Trigonal Hf6NO from first principles

This crystal was derived from Hf6NO (R-3) by rearranging the N and O atoms into a pattern of space group P-3.

The geometry is from r2SCAN (our DFT code, 500 eV cutoff) under symmetry constraints. Single-point runs followed with the hybrid HSE06 (our DFT code). Values from PBEsol (our DFT code) and the machine-learned potential MACE-MPA-0 follow a separate relaxation.

Computing times, on virtual CPUs of a shared AMD EPYC server
Method | k-points | One run
r2SCAN (our DFT code) | 7×7×2 | 4 min on 2 CPUs
r2SCAN (VASP) | 7×7×2 | not given
PBEsol (our DFT code) | 7×7×2 | 98 s on 2 CPUs
OFR2 (VASP) | 7×7×2 | not given
LAK (VASP) | 7×7×2 | not given
HSE06 (our DFT code) | 7×7×2 | 2.7 min on 16 CPUs
MACE-MPA-0 | n/a | under 1 s on 1 CPU
One run is the wall time to compute the 24-atom cell from scratch, at fixed geometry with those k-points, plus any analysis of its bands, orbitals and charges, which differs between methods.

HSE06 tends to make a metal's bands too wide and its moments too large, so a GGA is often nearer to measurement. The density of states is a broadened average over interpolated bands, and can be 20% or more from the value at the Fermi level itself.

data_Hf6NO
_symmetry_space_group_name_H-M 'P-3'
_symmetry_Int_Tables_number 147
_cell_length_a 5.564
_cell_length_b 5.564
_cell_length_c 15.435
_cell_angle_alpha 90
_cell_angle_beta 90
_cell_angle_gamma 120
loop_
_atom_site_label
_atom_site_fract_x
_atom_site_fract_y
_atom_site_fract_z
N1 0.6667 0.3333 0.1677
O1 0 0 0.5
O2 0.3333 0.6667 0.3344
N2 0 0 0
Hf1 0.3329 0.3214 0.0838
Hf2 0.3443 0.0049 0.2507
Hf3 0.3339 0.0051 0.5828

Formation energy (eV/atom): r2SCAN gives −1.251, PBEsol gives −1.220, MACE-MPA-0 gives −1.220
Volume per atom (Å³): r2SCAN gives 17.24, PBEsol gives 16.85, MACE-MPA-0 gives 17.27
Bulk modulus (GPa): MACE-MPA-0 gives 168
Density of states within 0.4 eV of E_F (states/eV per atom): r2SCAN gives 0.48, HSE06 gives 0.35, PBEsol gives 0.55

It has no band gap in r2SCAN, and the states at the Fermi level are mainly Hf d. It has none in HSE06 either.

At 0 K, MACE-MPA-0 finds no imaginary vibration at the zone centre. In r2SCAN another ordering, of space group R-3, lies 4 meV/atom lower.